Relaxed structures: C22H24S4

In C22H24S4, every S atom was replaced by O, Se or Te. Each began in the structure of C22H24S4, and the atoms and the lattice relaxed within its symmetry.

C22H24S4 (P-1), relaxed in r2SCAN+rVV10:
{"group": "P-1", "cell": {"a": 6.038, "b": 10.417, "c": 15.629, "alpha": 85.96, "beta": 87.74, "gamma": 86.49}, "sites": [["C", "2i", 0.0016, 0.2411, 0.7355], ["C", "2i", 0.0023, 0.5188, 0.8248], ["C", "2i", 0.0317, 0.9597, 0.4692], ["C", "2i", 0.0455, 0.8202, 0.3373], ["C", "2i", 0.054, 0.3082, 0.9107], ["C", "2i", 0.1057, 0.6078, 0.1465], ["C", "2i", 0.1578, 0.6758, 0.2263], ["C", "2i", 0.1582, 0.2148, 0.3464], ["C", "2i", 0.2271, 0.1516, 0.274], ["C", "2i", 0.2533, 0.7993, 0.374], ["C", "2i", 0.2587, 0.8981, 0.8735], ["C", "2i", 0.2991, 0.2972, 0.3801], ["C", "2i", 0.3172, 0.5764, 0.0924], ["C", "2i", 0.3626, 0.6543, 0.2649], ["C", "2i", 0.3644, 0.179, 0.0784], ["C", "2i", 0.4111, 0.7149, 0.3378], ["C", "2i", 0.4231, 0.7504, 0.7313], ["C", "2i", 0.4244, 0.9636, 0.158], ["C", "2i", 0.4349, 0.1682, 0.2334], ["C", "2i", 0.4804, 0.4576, 0.4708], ["C", "2i", 0.4907, 0.6865, 0.6585], ["C", "2i", 0.4931, 0.1033, 0.1502], ["H", "2i", 0.0036, 0.8001, 0.6234], ["H", "2i", 0.0124, 0.7855, 0.0706], ["H", "2i", 0.0452, 0.5686, 0.8808], ["H", "2i", 0.0793, 0.3563, 0.9692], ["H", "2i", 0.1102, 0.4168, 0.2138], ["H", "2i", 0.1142, 0.0879, 0.2492], ["H", "2i", 0.1538, 0.4998, 0.786], ["H", "2i", 0.1618, 0.9515, 0.8236], ["H", "2i", 0.164, 0.2226, 0.7625], ["H", "2i", 0.186, 0.1815, 0.0931], ["H", "2i", 0.1992, 0.801, 0.8833], ["H", "2i", 0.2172, 0.2916, 0.8795], ["H", "2i", 0.2258, 0.9454, 0.9333], ["H", "2i", 0.2448, 0.9571, 0.1645], ["H", "2i", 0.2588, 0.7363, 0.7595], ["H", "2i", 0.2731, 0.5342, 0.0337], ["H", "2i", 0.3957, 0.134, 0.0176], ["H", "2i", 0.4052, 0.6633, 0.0739], ["H", "2i", 0.414, 0.2784, 0.0699], ["H", "2i", 0.4281, 0.3034, 0.6338], ["H", "2i", 0.4313, 0.5066, 0.126], ["H", "2i", 0.4807, 0.915, 0.1007], ["H", "2i", 0.4892, 0.5888, 0.2386], ["H", "2i", 0.4968, 0.91, 0.2137], ["S", "2i", 0.1446, 0.073, 0.6125], ["S", "2i", 0.2274, 0.3841, 0.4694], ["S", "2i", 0.2987, 0.8841, 0.4635], ["S", "2i", 0.3223, 0.5845, 0.6095]]}

C22H24Se4 (P-1), relaxed in r2SCAN+rVV10:
{"group": "P-1", "cell": {"a": 6.22, "b": 10.575, "c": 15.82, "alpha": 85.06, "beta": 88.1, "gamma": 86.39}, "sites": [["C", "2i", 0.0042, 0.4839, 0.173], ["C", "2i", 0.0066, 0.757, 0.2588], ["C", "2i", 0.0314, 0.9628, 0.469], ["C", "2i", 0.0461, 0.3087, 0.9142], ["C", "2i", 0.054, 0.8182, 0.3297], ["C", "2i", 0.1093, 0.6083, 0.1433], ["C", "2i", 0.1611, 0.6758, 0.2212], ["C", "2i", 0.166, 0.2132, 0.3379], ["C", "2i", 0.2332, 0.1523, 0.2667], ["C", "2i", 0.2561, 0.7981, 0.3659], ["C", "2i", 0.2652, 0.8909, 0.8775], ["C", "2i", 0.3018, 0.2936, 0.3722], ["C", "2i", 0.314, 0.5765, 0.0905], ["C", "2i", 0.3611, 0.6555, 0.2592], ["C", "2i", 0.3622, 0.1737, 0.0752], ["C", "2i", 0.4089, 0.7152, 0.3306], ["C", "2i", 0.4276, 0.7518, 0.7365], ["C", "2i", 0.4359, 0.1687, 0.2279], ["C", "2i", 0.4407, 0.9643, 0.1582], ["C", "2i", 0.4822, 0.4595, 0.471], ["C", "2i", 0.4944, 0.6897, 0.665], ["C", "2i", 0.4954, 0.1043, 0.1469], ["H", "2i", 0.009, 0.1971, 0.3671], ["H", "2i", 0.0179, 0.7836, 0.0665], ["H", "2i", 0.0355, 0.5661, 0.8818], ["H", "2i", 0.071, 0.356, 0.9716], ["H", "2i", 0.1123, 0.4208, 0.2128], ["H", "2i", 0.124, 0.09, 0.2417], ["H", "2i", 0.1442, 0.4968, 0.7901], ["H", "2i", 0.1521, 0.226, 0.7677], ["H", "2i", 0.1657, 0.9399, 0.8277], ["H", "2i", 0.1899, 0.1715, 0.0902], ["H", "2i", 0.2042, 0.2924, 0.8837], ["H", "2i", 0.2152, 0.7936, 0.8895], ["H", "2i", 0.2314, 0.9385, 0.9356], ["H", "2i", 0.2676, 0.7381, 0.7635], ["H", "2i", 0.2681, 0.9531, 0.1671], ["H", "2i", 0.2705, 0.5358, 0.0326], ["H", "2i", 0.3949, 0.1289, 0.016], ["H", "2i", 0.4011, 0.6616, 0.072], ["H", "2i", 0.4016, 0.2732, 0.0648], ["H", "2i", 0.4237, 0.5067, 0.1244], ["H", "2i", 0.4343, 0.3031, 0.6413], ["H", "2i", 0.4805, 0.0853, 0.7868], ["H", "2i", 0.4844, 0.5913, 0.2338], ["H", "2i", 0.4945, 0.9164, 0.1021], ["Se", "2i", 0.1515, 0.0681, 0.6205], ["Se", "2i", 0.2159, 0.3825, 0.4675], ["Se", "2i", 0.3103, 0.5833, 0.6145], ["Se", "2i", 0.3154, 0.8874, 0.4603]]}

C22H24Se4 (P-1), relaxed in HSE06+D3(BJ):
{"group": "P-1", "cell": {"a": 6.21, "b": 10.592, "c": 15.822, "alpha": 85.3, "beta": 87.93, "gamma": 86.4}, "sites": [["C", "2i", 0.003, 0.4834, 0.1749], ["C", "2i", 0.0067, 0.7558, 0.2606], ["C", "2i", 0.0315, 0.9627, 0.4692], ["C", "2i", 0.0449, 0.3103, 0.9118], ["C", "2i", 0.0536, 0.8171, 0.3313], ["C", "2i", 0.1091, 0.6069, 0.1455], ["C", "2i", 0.1604, 0.6743, 0.2233], ["C", "2i", 0.1685, 0.2122, 0.3394], ["C", "2i", 0.2357, 0.1514, 0.2683], ["C", "2i", 0.2551, 0.7971, 0.3674], ["C", "2i", 0.2613, 0.8919, 0.8751], ["C", "2i", 0.3038, 0.2924, 0.3737], ["C", "2i", 0.3136, 0.5747, 0.093], ["C", "2i", 0.3597, 0.654, 0.2612], ["C", "2i", 0.3686, 0.173, 0.0766], ["C", "2i", 0.4075, 0.7141, 0.3321], ["C", "2i", 0.4264, 0.7529, 0.735], ["C", "2i", 0.438, 0.1679, 0.2294], ["C", "2i", 0.4435, 0.9647, 0.1591], ["C", "2i", 0.4821, 0.4592, 0.4714], ["C", "2i", 0.4929, 0.6909, 0.6636], ["C", "2i", 0.4989, 0.1038, 0.1485], ["H", "2i", 0.0114, 0.196, 0.3686], ["H", "2i", 0.0202, 0.7814, 0.0691], ["H", "2i", 0.0376, 0.5663, 0.8797], ["H", "2i", 0.0703, 0.3573, 0.9691], ["H", "2i", 0.1105, 0.4201, 0.2143], ["H", "2i", 0.1267, 0.0892, 0.2434], ["H", "2i", 0.1452, 0.4973, 0.788], ["H", "2i", 0.1516, 0.2271, 0.7659], ["H", "2i", 0.1629, 0.9406, 0.8252], ["H", "2i", 0.1958, 0.1714, 0.0911], ["H", "2i", 0.2032, 0.2933, 0.8813], ["H", "2i", 0.2109, 0.795, 0.8868], ["H", "2i", 0.2258, 0.9394, 0.9331], ["H", "2i", 0.2666, 0.739, 0.7622], ["H", "2i", 0.2706, 0.5336, 0.0353], ["H", "2i", 0.2708, 0.9537, 0.1679], ["H", "2i", 0.401, 0.6592, 0.0743], ["H", "2i", 0.4023, 0.1281, 0.0175], ["H", "2i", 0.409, 0.2719, 0.0663], ["H", "2i", 0.4229, 0.5053, 0.127], ["H", "2i", 0.4361, 0.3044, 0.6399], ["H", "2i", 0.4785, 0.0852, 0.7862], ["H", "2i", 0.4828, 0.5896, 0.2359], ["H", "2i", 0.4973, 0.917, 0.1029], ["Se", "2i", 0.1509, 0.0689, 0.6194], ["Se", "2i", 0.2179, 0.3807, 0.469], ["Se", "2i", 0.31, 0.5843, 0.6135], ["Se", "2i", 0.314, 0.8864, 0.4613]]}

C22H24Te4 (P-1), relaxed in rVV10:
{"group": "P-1", "cell": {"a": 6.861, "b": 9.604, "c": 17.178, "alpha": 85.03, "beta": 86.6, "gamma": 87.32}, "sites": [["C", "2i", 0.0095, 0.7623, 0.2477], ["C", "2i", 0.0185, 0.7326, 0.0728], ["C", "2i", 0.0299, 0.9729, 0.4663], ["C", "2i", 0.0574, 0.8266, 0.3137], ["C", "2i", 0.0774, 0.4868, 0.8455], ["C", "2i", 0.0895, 0.6145, 0.1328], ["C", "2i", 0.147, 0.6783, 0.2069], ["C", "2i", 0.2021, 0.8851, 0.875], ["C", "2i", 0.2082, 0.2371, 0.2938], ["C", "2i", 0.2465, 0.8069, 0.3413], ["C", "2i", 0.2622, 0.5323, 0.0944], ["C", "2i", 0.2872, 0.176, 0.2276], ["C", "2i", 0.3263, 0.3091, 0.3394], ["C", "2i", 0.3335, 0.6573, 0.2363], ["C", "2i", 0.3824, 0.7206, 0.3024], ["C", "2i", 0.3973, 0.7416, 0.7504], ["C", "2i", 0.4263, 0.8917, 0.8655], ["C", "2i", 0.4756, 0.6786, 0.6842], ["C", "2i", 0.4771, 0.0472, 0.8526], ["C", "2i", 0.4854, 0.1753, 0.0588], ["C", "2i", 0.4872, 0.1836, 0.2047], ["C", "2i", 0.4873, 0.4656, 0.4684], ["H", "2i", 0.0199, 0.3112, 0.9811], ["H", "2i", 0.0272, 0.5737, 0.8046], ["H", "2i", 0.0546, 0.2233, 0.3119], ["H", "2i", 0.1112, 0.2099, 0.9042], ["H", "2i", 0.1243, 0.5307, 0.8982], ["H", "2i", 0.1322, 0.9323, 0.8224], ["H", "2i", 0.1333, 0.8079, 0.0572], ["H", "2i", 0.1384, 0.2222, 0.7725], ["H", "2i", 0.1469, 0.9437, 0.9245], ["H", "2i", 0.1544, 0.7773, 0.8869], ["H", "2i", 0.1911, 0.1189, 0.1946], ["H", "2i", 0.2058, 0.4344, 0.8176], ["H", "2i", 0.2157, 0.4898, 0.0413], ["H", "2i", 0.2421, 0.7335, 0.7664], ["H", "2i", 0.3146, 0.4438, 0.1336], ["H", "2i", 0.3257, 0.1677, 0.0612], ["H", "2i", 0.3647, 0.9386, 0.1508], ["H", "2i", 0.3855, 0.5995, 0.0769], ["H", "2i", 0.4117, 0.1059, 0.9004], ["H", "2i", 0.4214, 0.0947, 0.7974], ["H", "2i", 0.4443, 0.5908, 0.2081], ["H", "2i", 0.4531, 0.8778, 0.9918], ["H", "2i", 0.4712, 0.2986, 0.6764], ["H", "2i", 0.4815, 0.7135, 0.9512], ["Te", "2i", 0.1564, 0.0433, 0.6284], ["Te", "2i", 0.2125, 0.3854, 0.4463], ["Te", "2i", 0.2858, 0.5691, 0.6196], ["Te", "2i", 0.3259, 0.9059, 0.4402]]}

C22H24Te4 (P-1), relaxed in r2SCAN+rVV10:
{"group": "P-1", "cell": {"a": 6.906, "b": 9.635, "c": 17.079, "alpha": 85.23, "beta": 86.23, "gamma": 87.51}, "sites": [["C", "2i", 0.0141, 0.7611, 0.2496], ["C", "2i", 0.0281, 0.7289, 0.0752], ["C", "2i", 0.0303, 0.9723, 0.4664], ["C", "2i", 0.0595, 0.826, 0.3156], ["C", "2i", 0.0702, 0.4871, 0.8427], ["C", "2i", 0.0958, 0.6127, 0.1356], ["C", "2i", 0.151, 0.6773, 0.2094], ["C", "2i", 0.2024, 0.8876, 0.8728], ["C", "2i", 0.2142, 0.2363, 0.2961], ["C", "2i", 0.2458, 0.8072, 0.3434], ["C", "2i", 0.2669, 0.5306, 0.0979], ["C", "2i", 0.2928, 0.1742, 0.2302], ["C", "2i", 0.3305, 0.3094, 0.341], ["C", "2i", 0.3343, 0.6571, 0.2392], ["C", "2i", 0.381, 0.7212, 0.305], ["C", "2i", 0.3953, 0.743, 0.7487], ["C", "2i", 0.424, 0.8937, 0.8631], ["C", "2i", 0.4732, 0.679, 0.6827], ["C", "2i", 0.4754, 0.0474, 0.8502], ["C", "2i", 0.4872, 0.4662, 0.4681], ["C", "2i", 0.4903, 0.1725, 0.0613], ["C", "2i", 0.4906, 0.1816, 0.2071], ["H", "2i", 0.0086, 0.3156, 0.9786], ["H", "2i", 0.0215, 0.5731, 0.8019], ["H", "2i", 0.062, 0.2232, 0.3144], ["H", "2i", 0.1002, 0.2135, 0.9021], ["H", "2i", 0.1159, 0.5306, 0.8955], ["H", "2i", 0.1314, 0.2241, 0.771], ["H", "2i", 0.1347, 0.9349, 0.8203], ["H", "2i", 0.1427, 0.8029, 0.0595], ["H", "2i", 0.1482, 0.9455, 0.9226], ["H", "2i", 0.1542, 0.7809, 0.8843], ["H", "2i", 0.1968, 0.4348, 0.8148], ["H", "2i", 0.1981, 0.1164, 0.1978], ["H", "2i", 0.2223, 0.4881, 0.0447], ["H", "2i", 0.2416, 0.7356, 0.7647], ["H", "2i", 0.3161, 0.4432, 0.1376], ["H", "2i", 0.3322, 0.1659, 0.0641], ["H", "2i", 0.3682, 0.9387, 0.1534], ["H", "2i", 0.3898, 0.5967, 0.0808], ["H", "2i", 0.4106, 0.1056, 0.8983], ["H", "2i", 0.421, 0.0942, 0.7951], ["H", "2i", 0.4442, 0.5907, 0.2114], ["H", "2i", 0.4494, 0.8811, 0.9892], ["H", "2i", 0.475, 0.2969, 0.6734], ["H", "2i", 0.475, 0.7176, 0.9488], ["Te", "2i", 0.1509, 0.047, 0.6268], ["Te", "2i", 0.2173, 0.39, 0.4456], ["Te", "2i", 0.2894, 0.5691, 0.619], ["Te", "2i", 0.3202, 0.9059, 0.4416]]}

C22H24Se4 (P-1), held on the lattice of C22H24S4, relaxed in r2SCAN+D3(BJ):
{"group": "P-1", "cell": {"a": 6.04, "b": 10.432, "c": 15.665, "alpha": 86.15, "beta": 87.78, "gamma": 86.33}, "sites": [["C", "2i", 0.0076, 0.7476, 0.257], ["C", "2i", 0.0132, 0.5226, 0.8328], ["C", "2i", 0.0271, 0.3133, 0.9211], ["C", "2i", 0.0317, 0.9608, 0.469], ["C", "2i", 0.0555, 0.8111, 0.3286], ["C", "2i", 0.1147, 0.5967, 0.1392], ["C", "2i", 0.1588, 0.2068, 0.3361], ["C", "2i", 0.1674, 0.6647, 0.2187], ["C", "2i", 0.2289, 0.1434, 0.2643], ["C", "2i", 0.2528, 0.9091, 0.8798], ["C", "2i", 0.263, 0.7908, 0.3652], ["C", "2i", 0.2982, 0.2888, 0.3707], ["C", "2i", 0.3271, 0.5533, 0.0895], ["C", "2i", 0.3664, 0.1573, 0.0711], ["C", "2i", 0.3727, 0.6448, 0.2567], ["C", "2i", 0.4205, 0.7063, 0.3291], ["C", "2i", 0.4226, 0.7592, 0.7395], ["C", "2i", 0.4378, 0.159, 0.225], ["C", "2i", 0.4393, 0.949, 0.1577], ["C", "2i", 0.4825, 0.4581, 0.4708], ["C", "2i", 0.4922, 0.6945, 0.6673], ["C", "2i", 0.4998, 0.0896, 0.1443], ["H", "2i", 0.0023, 0.8093, 0.634], ["H", "2i", 0.0547, 0.3608, 0.9794], ["H", "2i", 0.0554, 0.7752, 0.0607], ["H", "2i", 0.0577, 0.5716, 0.8887], ["H", "2i", 0.087, 0.4095, 0.208], ["H", "2i", 0.1175, 0.0794, 0.2393], ["H", "2i", 0.1539, 0.9601, 0.8298], ["H", "2i", 0.1553, 0.2356, 0.7697], ["H", "2i", 0.1657, 0.4956, 0.7971], ["H", "2i", 0.1893, 0.1623, 0.0876], ["H", "2i", 0.1899, 0.2871, 0.8926], ["H", "2i", 0.1978, 0.8115, 0.8904], ["H", "2i", 0.2174, 0.9573, 0.939], ["H", "2i", 0.2577, 0.7461, 0.7668], ["H", "2i", 0.2607, 0.94, 0.1637], ["H", "2i", 0.2839, 0.5136, 0.0301], ["H", "2i", 0.3928, 0.1049, 0.0133], ["H", "2i", 0.4167, 0.2553, 0.0569], ["H", "2i", 0.4187, 0.3118, 0.6427], ["H", "2i", 0.4254, 0.4784, 0.1256], ["H", "2i", 0.4309, 0.6338, 0.073], ["H", "2i", 0.4886, 0.0964, 0.7842], ["H", "2i", 0.499, 0.1056, 0.896], ["H", "2i", 0.4997, 0.5797, 0.2305], ["Se", "2i", 0.1555, 0.0717, 0.6213], ["Se", "2i", 0.2101, 0.3789, 0.4679], ["Se", "2i", 0.3034, 0.5863, 0.616], ["Se", "2i", 0.3223, 0.8822, 0.4609]]}

C22H24Se4 (P-1), held on the lattice of C22H24S4, relaxed in rVV10:
{"group": "P-1", "cell": {"a": 6.022, "b": 10.437, "c": 15.692, "alpha": 85.87, "beta": 87.63, "gamma": 86.24}, "sites": [["C", "2i", 0.0078, 0.746, 0.2554], ["C", "2i", 0.0163, 0.5253, 0.8346], ["C", "2i", 0.0267, 0.3139, 0.9234], ["C", "2i", 0.0316, 0.9609, 0.4688], ["C", "2i", 0.0568, 0.8096, 0.327], ["C", "2i", 0.1147, 0.5941, 0.1373], ["C", "2i", 0.1575, 0.2053, 0.3345], ["C", "2i", 0.1682, 0.6619, 0.2171], ["C", "2i", 0.2291, 0.1417, 0.2625], ["C", "2i", 0.2456, 0.9118, 0.8815], ["C", "2i", 0.2663, 0.7892, 0.3633], ["C", "2i", 0.2975, 0.2875, 0.3693], ["C", "2i", 0.3288, 0.5496, 0.0875], ["C", "2i", 0.3707, 0.1565, 0.0689], ["C", "2i", 0.3754, 0.6415, 0.255], ["C", "2i", 0.4192, 0.7607, 0.7409], ["C", "2i", 0.4247, 0.7038, 0.3273], ["C", "2i", 0.4406, 0.1571, 0.2234], ["C", "2i", 0.4425, 0.946, 0.1564], ["C", "2i", 0.4826, 0.458, 0.4709], ["C", "2i", 0.4906, 0.6961, 0.6685], ["C", "2i", 0.4957, 0.9126, 0.8575], ["H", "2i", 0.0056, 0.8111, 0.6357], ["H", "2i", 0.055, 0.3606, 0.9822], ["H", "2i", 0.0579, 0.7749, 0.0586], ["H", "2i", 0.0594, 0.5753, 0.8906], ["H", "2i", 0.0827, 0.4064, 0.2075], ["H", "2i", 0.1168, 0.0774, 0.2375], ["H", "2i", 0.1463, 0.9642, 0.8314], ["H", "2i", 0.1568, 0.2366, 0.7711], ["H", "2i", 0.1717, 0.4974, 0.7995], ["H", "2i", 0.189, 0.8137, 0.8917], ["H", "2i", 0.1911, 0.2867, 0.8948], ["H", "2i", 0.1918, 0.1634, 0.0856], ["H", "2i", 0.2093, 0.9595, 0.9412], ["H", "2i", 0.2525, 0.7475, 0.7683], ["H", "2i", 0.262, 0.9371, 0.1624], ["H", "2i", 0.285, 0.5105, 0.0277], ["H", "2i", 0.3953, 0.1038, 0.011], ["H", "2i", 0.4127, 0.3149, 0.6448], ["H", "2i", 0.4241, 0.2547, 0.0543], ["H", "2i", 0.427, 0.4733, 0.1238], ["H", "2i", 0.4354, 0.63, 0.0709], ["H", "2i", 0.4852, 0.1, 0.7851], ["H", "2i", 0.495, 0.1094, 0.8974], ["H", "2i", 0.4969, 0.4248, 0.7711], ["Se", "2i", 0.159, 0.0715, 0.6228], ["Se", "2i", 0.2048, 0.3783, 0.4676], ["Se", "2i", 0.2976, 0.5875, 0.6166], ["Se", "2i", 0.3288, 0.8826, 0.4596]]}

C22H24Se4 (P-1), held on the lattice of C22H24S4, relaxed in r2SCAN+rVV10:
{"group": "P-1", "cell": {"a": 6.032, "b": 10.419, "c": 15.648, "alpha": 86.02, "beta": 87.85, "gamma": 86.33}, "sites": [["C", "2i", 0.0073, 0.7473, 0.2569], ["C", "2i", 0.0128, 0.5229, 0.833], ["C", "2i", 0.0269, 0.3129, 0.9214], ["C", "2i", 0.0314, 0.9607, 0.469], ["C", "2i", 0.0552, 0.8107, 0.3287], ["C", "2i", 0.1152, 0.5966, 0.1391], ["C", "2i", 0.1579, 0.2064, 0.3364], ["C", "2i", 0.1676, 0.6645, 0.2187], ["C", "2i", 0.2275, 0.1435, 0.2642], ["C", "2i", 0.2543, 0.9079, 0.8803], ["C", "2i", 0.2633, 0.7907, 0.3653], ["C", "2i", 0.2975, 0.2888, 0.3708], ["C", "2i", 0.3277, 0.5535, 0.0895], ["C", "2i", 0.3633, 0.1571, 0.0709], ["C", "2i", 0.3733, 0.6447, 0.2568], ["C", "2i", 0.4213, 0.7062, 0.3293], ["C", "2i", 0.4235, 0.7587, 0.7398], ["C", "2i", 0.4365, 0.1592, 0.2249], ["C", "2i", 0.4394, 0.9487, 0.158], ["C", "2i", 0.4824, 0.458, 0.4708], ["C", "2i", 0.4928, 0.6944, 0.6673], ["C", "2i", 0.4984, 0.0898, 0.1441], ["H", "2i", 0.0035, 0.8099, 0.6336], ["H", "2i", 0.0546, 0.3604, 0.9798], ["H", "2i", 0.0554, 0.7759, 0.0605], ["H", "2i", 0.0573, 0.572, 0.889], ["H", "2i", 0.0875, 0.409, 0.2082], ["H", "2i", 0.1159, 0.0792, 0.2393], ["H", "2i", 0.1542, 0.9586, 0.8302], ["H", "2i", 0.1561, 0.2359, 0.7697], ["H", "2i", 0.1656, 0.4959, 0.7972], ["H", "2i", 0.1858, 0.1612, 0.0875], ["H", "2i", 0.1903, 0.2868, 0.893], ["H", "2i", 0.2003, 0.8098, 0.8912], ["H", "2i", 0.219, 0.9564, 0.9395], ["H", "2i", 0.2583, 0.7453, 0.7672], ["H", "2i", 0.2606, 0.9389, 0.1643], ["H", "2i", 0.2841, 0.514, 0.0299], ["H", "2i", 0.3901, 0.1048, 0.013], ["H", "2i", 0.4122, 0.2557, 0.0566], ["H", "2i", 0.4174, 0.3118, 0.6424], ["H", "2i", 0.4263, 0.4781, 0.1257], ["H", "2i", 0.4319, 0.6342, 0.073], ["H", "2i", 0.4874, 0.0964, 0.7838], ["H", "2i", 0.4988, 0.1061, 0.8958], ["H", "2i", 0.4991, 0.4203, 0.7695], ["Se", "2i", 0.1563, 0.0719, 0.6214], ["Se", "2i", 0.2097, 0.3787, 0.4681], ["Se", "2i", 0.3034, 0.5863, 0.616], ["Se", "2i", 0.3226, 0.8822, 0.4611]]}

C22H24Se4 (P-1), held on the lattice of C22H24S4, relaxed in HSE06+D3(BJ):
{"group": "P-1", "cell": {"a": 6.058, "b": 10.475, "c": 15.656, "alpha": 86.38, "beta": 87.64, "gamma": 86.38}, "sites": [["C", "2i", 0.0085, 0.7471, 0.2584], ["C", "2i", 0.0113, 0.5222, 0.8314], ["C", "2i", 0.0259, 0.3147, 0.919], ["C", "2i", 0.0316, 0.9609, 0.4691], ["C", "2i", 0.0556, 0.8105, 0.33], ["C", "2i", 0.1152, 0.5963, 0.1409], ["C", "2i", 0.1609, 0.2065, 0.338], ["C", "2i", 0.167, 0.6641, 0.2203], ["C", "2i", 0.23, 0.1435, 0.266], ["C", "2i", 0.2542, 0.9078, 0.8785], ["C", "2i", 0.2615, 0.7905, 0.3665], ["C", "2i", 0.2995, 0.2883, 0.3723], ["C", "2i", 0.3264, 0.5538, 0.0912], ["C", "2i", 0.3675, 0.1569, 0.0727], ["C", "2i", 0.3707, 0.6444, 0.2584], ["C", "2i", 0.4182, 0.7061, 0.3305], ["C", "2i", 0.4235, 0.7597, 0.7381], ["C", "2i", 0.4376, 0.159, 0.2264], ["C", "2i", 0.4408, 0.9504, 0.1586], ["C", "2i", 0.4822, 0.458, 0.4711], ["C", "2i", 0.4921, 0.6954, 0.6658], ["C", "2i", 0.4998, 0.0901, 0.1456], ["H", "2i", 0.0002, 0.1905, 0.368], ["H", "2i", 0.0533, 0.3622, 0.9773], ["H", "2i", 0.0557, 0.7735, 0.0628], ["H", "2i", 0.0559, 0.5712, 0.8873], ["H", "2i", 0.0888, 0.4103, 0.2091], ["H", "2i", 0.1188, 0.0796, 0.2412], ["H", "2i", 0.1535, 0.236, 0.7683], ["H", "2i", 0.155, 0.9575, 0.8286], ["H", "2i", 0.163, 0.4958, 0.7951], ["H", "2i", 0.1882, 0.2885, 0.8903], ["H", "2i", 0.1907, 0.1611, 0.089], ["H", "2i", 0.2, 0.8106, 0.8894], ["H", "2i", 0.2183, 0.9563, 0.9376], ["H", "2i", 0.2595, 0.7466, 0.7658], ["H", "2i", 0.2629, 0.9407, 0.1649], ["H", "2i", 0.2839, 0.5136, 0.0318], ["H", "2i", 0.3948, 0.1051, 0.0147], ["H", "2i", 0.4164, 0.2547, 0.0589], ["H", "2i", 0.4219, 0.3121, 0.6413], ["H", "2i", 0.4253, 0.4798, 0.127], ["H", "2i", 0.4294, 0.6341, 0.0744], ["H", "2i", 0.487, 0.0951, 0.7838], ["H", "2i", 0.4972, 0.5793, 0.2322], ["H", "2i", 0.4977, 0.1037, 0.8956], ["Se", "2i", 0.1542, 0.0725, 0.6205], ["Se", "2i", 0.2118, 0.3786, 0.4693], ["Se", "2i", 0.3046, 0.587, 0.6152], ["Se", "2i", 0.32, 0.8822, 0.4618]]}
